Relaxed structures from a DFT study of Ta on Ti's site in PbTiO3 (P4mm)

They can include metastable forms and reference structures, such as a clean host or a free molecule. Learned potentials proposed many of the starting structures, and made any amorphous part.

A periodic cell (O36Pb12TaTi11, charge +1), relaxed in r2SCAN:
60
Lattice="7.6846 -3.8423 4.4826 3.8423 7.6846 -4.4826 -3.8423 7.6846 4.4826" pbc="T T T"
O 3.837 5.755 -2.801
Ti 5.764 5.737 -2.373
O 1.931 5.794 -0.568
O 5.756 5.751 -0.61
O 1.903 9.605 -0.599
O 1.926 1.928 -0.463
Pb 11.448 3.767 0.045
Pb 3.913 3.915 0.036
Pb 7.687 3.838 0.091
Pb -0.028 7.715 0.124
Pb 3.823 7.694 0.104
Pb 7.684 7.681 0.106
Pb -0.023 11.491 0.122
Pb 3.834 11.521 0.114
O 1.918 -0.022 1.642
O -0.023 1.919 1.648
O 3.864 1.918 1.639
O 1.918 3.866 1.644
O 5.766 -0.005 1.682
O 7.696 1.913 1.69
O 5.761 3.847 1.671
O 9.602 3.839 1.675
O -0.006 5.765 1.691
O 3.841 5.765 1.671
O 7.676 5.763 1.676
O 1.916 7.693 1.698
O 5.76 7.686 1.68
O -0.011 9.6 1.749
O 3.844 9.605 1.69
O 1.916 11.515 1.695
Ta 1.921 1.923 2.014
Ti 5.796 1.926 2.111
Ti 1.921 5.791 2.12
Ti 5.756 5.769 2.134
Ti 9.572 5.761 2.124
Ti 5.765 9.599 2.141
Ti 9.611 1.924 2.156
Ti -1.918 9.606 2.244
Ti 1.93 9.604 2.162
O 1.929 1.925 3.85
O 5.744 -1.921 3.906
O 5.789 1.923 3.876
O -1.92 5.73 3.918
O 1.927 5.781 3.884
O 5.767 5.762 3.894
O 1.952 9.608 3.919
O 5.786 9.604 3.905
Pb 7.602 0.083 4.526
Pb 0.085 7.613 4.525
Pb 3.872 3.869 4.624
Pb 3.874 7.658 4.609
O 5.758 0.002 6.153
O 3.843 1.92 6.171
O 1.925 3.84 6.178
O 5.756 3.853 6.227
O 0.003 5.757 6.152
O 3.857 5.759 6.217
O 5.761 7.671 6.23
Ti 5.756 1.915 6.644
Ti 1.922 5.758 6.631

A periodic cell (O69Pb23TaTi22, charge +1), relaxed in r2SCAN:
115
Lattice="-11.5269 3.8423 0 0 -11.5269 4.4826 -3.8423 7.6846 8.9651" pbc="T T T"
O -9.606 3.828 1.635
O -3.843 -1.92 1.673
O -9.606 -0.008 1.672
O -5.767 0.003 1.677
O -1.924 0.001 1.656
O -11.53 1.923 1.657
O -7.686 1.923 1.66
O -3.854 1.923 1.673
Ti -9.604 -1.924 2.141
Ti -5.76 -1.915 2.124
Ti -1.923 -1.919 2.124
Ti -9.607 1.895 2.105
Ti -5.772 1.925 2.131
Ti -1.953 1.922 2.11
O -9.609 5.76 3.848
O -5.745 -5.761 3.896
O -1.914 -5.765 3.882
O -9.605 -1.906 3.898
O -5.768 -1.925 3.886
O -1.92 -1.917 3.883
O -9.606 1.917 3.862
O -5.77 1.924 3.889
O -1.929 1.918 3.866
O -9.605 -5.761 3.992
Pb -7.61 -7.75 4.515
Pb -11.598 -3.766 4.518
Pb -7.611 -3.766 4.526
Pb -3.84 -7.678 4.571
Pb -3.822 -3.826 4.578
Pb -11.528 0.028 4.575
Pb -7.679 0.022 4.582
Pb -3.842 0.006 4.583
Pb -11.547 3.83 4.595
Pb -7.671 3.825 4.597
Pb -3.842 3.842 4.583
O -5.761 -7.682 6.146
O -1.921 -7.679 6.149
O -11.545 -5.762 6.121
O -7.664 -5.76 6.126
O -9.607 -3.82 6.126
O -5.759 -3.835 6.149
O -11.523 -1.915 6.147
O -3.829 -5.757 6.158
O -1.917 -3.838 6.161
O -7.68 -1.915 6.156
O -3.84 -1.916 6.163
O -9.605 0.015 6.161
O -5.761 0.004 6.166
O -11.526 1.927 6.161
O -7.685 1.926 6.172
O -3.841 1.922 6.167
O -13.449 3.843 6.159
O -9.605 3.846 6.158
O -5.762 3.842 6.162
O -11.529 5.764 6.158
O -7.688 5.766 6.155
O -13.449 7.681 6.164
Ta -9.604 -5.759 6.499
Ti -5.729 -5.755 6.599
Ti -1.91 -5.753 6.617
Ti -9.603 -1.887 6.604
Ti -5.756 -1.913 6.621
Ti -1.921 -1.918 6.622
Ti -9.61 1.933 6.627
Ti -5.758 1.919 6.627
Ti -13.449 5.757 6.625
Ti -9.611 5.764 6.617
Ti -5.768 5.763 6.602
O -5.753 -5.759 8.356
O -13.441 -1.913 8.376
O -9.608 -1.91 8.361
O -5.753 -1.921 8.38
O -13.447 1.923 8.379
O -9.617 1.927 8.385
O -5.758 1.919 8.385
O -13.447 5.751 8.383
O -9.609 5.763 8.377
O -5.761 5.772 8.364
O -13.45 9.591 8.374
Pb -3.915 7.616 8.994
Pb -11.547 -3.828 9.078
Pb -7.665 -3.823 9.073
Pb -3.826 -3.829 9.078
Pb -11.537 0.016 9.08
Pb -7.685 0.006 9.063
Pb -3.83 -0.012 9.08
Pb -11.539 3.83 9.081
Pb -7.69 3.843 9.063
Pb -3.847 3.824 9.055
Pb -11.527 7.665 9.054
Pb -7.705 7.682 9.054
O -3.843 -5.758 10.646
O -9.608 -3.844 10.636
O -5.761 -3.839 10.644
O -11.53 -1.918 10.644
O -7.686 -1.92 10.638
O -9.608 0.001 10.65
O -5.763 0.001 10.649
O -7.684 1.923 10.642
O -5.764 3.845 10.639
O -3.83 -1.92 10.688
O -13.448 0.013 10.687
O -11.537 1.923 10.689
O -3.84 1.918 10.65
O -13.448 3.83 10.689
O -9.608 3.843 10.651
O -11.528 5.761 10.651
Ti -13.451 -1.921 11.1
Ti -9.605 -1.925 11.083
Ti -5.763 -1.916 11.1
Ti -9.603 1.923 11.103
Ti -5.766 1.928 11.085
Ti -13.447 1.923 11.184
O -9.614 -1.918 12.845
O -5.781 -1.919 12.858

A periodic cell (O36Pb12TaTi11, charge +1), relaxed in HSE06:
60
Lattice="7.6846 -3.8423 4.4826 3.8423 7.6846 -4.4826 -3.8423 7.6846 4.4826" pbc="T T T"
O 3.836 5.759 -2.803
Ti 5.764 5.741 -2.366
O 1.929 5.792 -0.599
O 5.758 5.753 -0.644
O 1.907 9.605 -0.63
O 1.923 1.923 -0.501
Pb 7.689 3.839 0.12
Pb 11.449 3.77 0.071
Pb 3.911 3.913 0.063
Pb 3.824 7.692 0.14
Pb 7.685 7.682 0.143
Pb 3.836 11.521 0.145
Pb -0.028 7.717 0.152
Pb -0.024 11.491 0.151
O 1.918 -0.014 1.643
O 3.858 1.916 1.637
O 1.919 3.86 1.642
O 5.764 -0.006 1.675
O -0.017 1.919 1.651
O 7.691 1.916 1.69
O 5.76 3.847 1.661
O 9.607 3.841 1.671
O -0.007 5.763 1.685
O 3.843 5.763 1.661
O 7.678 5.763 1.674
O 1.917 7.691 1.692
O 5.762 7.687 1.679
O -0.012 9.6 1.744
O 3.845 9.604 1.686
O 1.916 11.517 1.691
Ta 1.922 1.925 2.019
Ti 5.792 1.928 2.119
Ti 1.923 5.788 2.125
Ti 5.759 5.769 2.142
Ti 9.574 5.763 2.135
Ti 9.608 1.926 2.165
Ti -1.918 9.608 2.245
Ti 1.931 9.604 2.168
Ti 5.765 9.599 2.154
O 1.929 1.924 3.833
O 5.783 1.923 3.842
O 1.929 5.775 3.848
O 5.747 -1.92 3.875
O -1.922 5.733 3.889
O 5.764 5.76 3.861
O 1.948 9.604 3.885
O 5.782 9.602 3.876
Pb 7.604 0.08 4.554
Pb 0.082 7.612 4.552
Pb 3.876 7.662 4.639
Pb 3.87 3.865 4.659
O 5.762 0.003 6.149
O 0.002 5.759 6.145
O 3.843 1.92 6.174
O 1.925 3.84 6.177
O 5.758 3.853 6.223
O 3.855 5.759 6.214
O 5.762 7.671 6.227
Ti 1.922 5.757 6.641
Ti 5.757 1.916 6.654

A periodic cell (O36Pb12TaTi11, net moment 1 μB), relaxed in HSE06:
60
Lattice="7.6846 -3.8423 4.4826 3.8423 7.6846 -4.4826 -3.8423 7.6846 4.4826" pbc="T T T"
O 3.854 5.782 -2.806
Ti 5.773 5.736 -2.373
O 5.768 5.747 -0.649
O 1.935 5.783 -0.603
O 1.908 9.603 -0.641
O 1.923 1.927 -0.332
Pb 7.689 3.839 0.114
Pb 11.467 3.784 0.066
Pb 3.897 3.9 0.054
Pb 3.827 7.688 0.127
Pb 7.681 7.686 0.137
Pb 3.84 11.519 0.135
Pb -0.033 7.715 0.184
Pb -0.027 11.492 0.179
O 9.605 3.854 1.647
O 1.933 -0.019 1.661
O 5.75 0.012 1.676
O -0.024 1.92 1.67
O 3.87 1.929 1.66
O 7.687 1.942 1.692
O 1.928 3.869 1.664
O 5.757 3.85 1.66
O 0.005 5.741 1.688
O 3.844 5.754 1.656
O 7.669 5.761 1.672
O 1.936 7.681 1.688
O 5.75 7.676 1.675
O 0.054 9.602 1.718
O 3.847 9.593 1.662
O 1.94 11.524 1.687
Ta 1.924 1.925 1.995
Ti 5.798 1.929 2.119
Ti 1.923 5.791 2.122
Ti 5.752 5.764 2.134
Ti 9.568 5.762 2.123
Ti 5.757 9.597 2.138
Ti 9.615 1.92 2.155
Ti 1.921 9.603 2.16
Ti -1.923 9.604 2.335
O 1.928 1.919 3.826
O 5.786 1.914 3.843
O 1.926 5.781 3.846
O 5.752 -1.917 3.87
O -1.919 5.742 3.885
O 5.761 5.757 3.857
O 1.94 9.609 3.885
O 5.77 9.611 3.863
Pb 0.069 7.632 4.544
Pb 7.62 0.065 4.55
Pb 3.868 3.865 4.682
Pb 3.876 7.657 4.664
O 5.758 -0.009 6.128
O 0.002 5.766 6.125
O 3.829 1.894 6.173
O 1.902 3.829 6.175
O 5.755 3.785 6.201
O 3.79 5.76 6.19
O 5.764 7.738 6.205
Ti 5.757 1.92 6.643
Ti 1.926 5.762 6.626

A periodic cell (O36Pb12TaTi11, charge +1), relaxed in DD-RSH-CAM:
60
Lattice="7.6846 -3.8423 4.4826 3.8423 7.6846 -4.4826 -3.8423 7.6846 4.4826" pbc="T T T"
O 3.835 5.758 -2.803
Ti 5.763 5.741 -2.368
O 5.756 5.751 -0.659
O 1.929 5.791 -0.613
O 1.908 9.605 -0.645
O 1.923 1.923 -0.515
Pb 7.688 3.839 0.136
Pb 11.447 3.768 0.088
Pb 3.912 3.915 0.078
Pb -0.029 7.718 0.168
Pb 3.822 7.691 0.156
Pb 7.685 7.68 0.16
Pb -0.024 11.49 0.167
Pb 3.834 11.522 0.161
O 1.918 -0.015 1.643
O -0.017 1.919 1.65
O 3.859 1.916 1.637
O 1.919 3.861 1.642
O 5.765 -0.007 1.674
O 7.691 1.916 1.69
O 5.761 3.847 1.66
O 9.607 3.841 1.672
O -0.008 5.765 1.684
O 3.843 5.764 1.662
O 7.68 5.764 1.674
O 1.918 7.691 1.692
O 5.763 7.689 1.679
O -0.012 9.601 1.745
O 3.846 9.605 1.687
O 1.917 11.517 1.691
Ta 1.922 1.925 2.015
Ti 5.791 1.927 2.117
Ti 1.922 5.788 2.122
Ti 5.761 5.769 2.139
Ti 9.576 5.762 2.132
Ti 9.606 1.925 2.163
Ti -1.918 9.608 2.243
Ti 1.931 9.604 2.166
Ti 5.766 9.6 2.155
O 1.929 1.923 3.815
O 5.785 1.92 3.827
O 1.926 5.776 3.833
O 5.765 5.76 3.844
O 5.747 -1.92 3.862
O -1.922 5.733 3.875
O 1.947 9.604 3.871
O 5.783 9.604 3.864
Pb 7.602 0.082 4.57
Pb 0.084 7.611 4.567
Pb 3.873 3.867 4.676
Pb 3.877 7.661 4.655
O 5.762 0.004 6.15
O 0.002 5.758 6.146
O 3.843 1.921 6.175
O 1.925 3.84 6.177
O 5.758 3.853 6.225
O 3.855 5.759 6.215
O 5.762 7.671 6.228
Ti 1.921 5.756 6.64
Ti 5.756 1.917 6.653

A periodic cell (O36Pb12TaTi11, net moment 1 μB), relaxed in DD-RSH-CAM:
60
Lattice="7.6846 -3.8423 4.4826 3.8423 7.6846 -4.4826 -3.8423 7.6846 4.4826" pbc="T T T"
Pb 3.776 7.618 -4.392
O 3.852 5.778 -2.805
Ti 5.773 5.737 -2.371
O 5.766 5.743 -0.659
O 1.912 9.603 -0.658
O 1.937 5.779 -0.612
O 1.924 1.926 -0.331
Pb 7.688 3.837 0.133
Pb -0.072 3.917 0.09
Pb 3.903 3.905 0.082
Pb 3.827 7.693 0.141
Pb 7.677 7.689 0.148
Pb 3.84 11.515 0.146
Pb -0.039 7.725 0.196
Pb -0.033 11.482 0.194
O 1.932 -0.026 1.657
O 5.753 0.008 1.676
O -0.029 1.921 1.66
O 3.875 1.928 1.655
O 7.686 1.939 1.691
O 9.605 3.849 1.65
O 1.927 3.875 1.659
O 5.759 3.852 1.66
O 0.003 5.746 1.687
O 3.846 5.76 1.657
O 7.67 5.765 1.668
O 1.937 7.681 1.688
O 5.752 7.679 1.671
O 0.058 9.601 1.715
O 3.846 9.595 1.663
O 1.94 11.524 1.687
Ta 1.923 1.924 1.972
Ti 5.796 1.929 2.12
Ti 1.923 5.79 2.126
Ti 5.756 5.767 2.133
Ti 9.57 5.762 2.12
Ti 5.757 9.598 2.135
Ti 9.611 1.919 2.158
Ti 1.923 9.603 2.159
Ti -1.921 9.604 2.343
O 1.924 1.917 3.788
O 5.789 1.907 3.831
O 1.918 5.785 3.836
O 5.761 5.758 3.841
O 5.771 9.617 3.848
O 5.754 -1.918 3.861
O -1.918 5.745 3.874
O 1.936 9.61 3.873
Pb 0.077 7.625 4.571
Pb 3.873 3.872 4.691
Pb 3.885 7.65 4.68
O 5.755 -0.004 6.13
O 0.004 5.762 6.129
O 3.828 1.898 6.17
O 1.905 3.83 6.171
O 5.755 3.782 6.195
O 3.789 5.758 6.186
O 5.765 7.742 6.2
Ti 5.755 1.921 6.646
Ti 1.927 5.759 6.631
